Monoclinic Cd6Te3S2Se from first principles

Cd6Te3S2Se was derived from Cd6S5Se (Cm; itself made from CdS by substitution) by replacing 60% of the S by Te in an ordered pattern.

The geometry is from PBEsol (VASP, 450 eV cutoff) under symmetry constraints. Single-point runs followed with the hybrid HSE06@PBE (GPAW). Values from the machine-learned potential PET-OMat-S follow a separate relaxation.

Computing times, on virtual CPUs of a shared server
Method | k-points | One run
PBEsol (VASP) | 6×6×3 | not given
GLLB-SC (GPAW) | 6×6×3 | 6.1 min on 4 CPUs
HSE06@PBE (GPAW) | 4×4×2 | 9.9 min on 8 CPUs
PET-OMat-S | n/a | under 1 s on 1 CPU
One run is the wall time to compute the 12-atom cell from scratch, at fixed geometry with those k-points, plus any analysis of its bands, orbitals and charges, which differs between methods.

Spin-orbit coupling is left out of the properties listed below, though the crystal holds Te. The formation energy's elemental references include the S8 molecule.

Band gap (eV): PBEsol gives 0.43, HSE06@PBE gives 1.24
Formation energy (eV/atom): PBEsol gives −0.465, PET-OMat-S gives −0.528
Volume per atom (Å³): PBEsol gives 29.81, PET-OMat-S gives 31.59
Bulk modulus (GPa): PET-OMat-S gives 41
Harmonic-mean electron mass (m_e): PBEsol gives 0.066

In PBEsol the gap is direct; the valence edge is mainly Te p.

At 0 K, PET-OMat-S finds no imaginary vibration in a supercell of 24 atoms. Its PBEsol energy of mixing from Cd6S5Se and Cd6Te5Se in the Cm structure is +17 meV/atom.

The crystal is monoclinic, Cm (No. 8), with a = 16.249 Å, b = 4.389 Å, c = 10.412 Å, β = 105.5°. Its sites are Te 2a (0.2706, 0, 0.4012), 2a (0.6473, 0, 0.6822), 2a (0.5932, 0, 0.0713); S 2a (0.9818, 0, 0.3487), 2a (0.9285, 0, 0.7364); Se 2a (0.3257, 0, 0.0101); Cd 2a (0.4008, 0, 0.2694), 2a (0.1033, 0, 0.2398), 2a (0.0394, 0, 0.6024), 2a (0.7842, 0, 0.5675), 2a (0.7304, 0, 0.9568), 2a (0.4405, 0, 0.8684).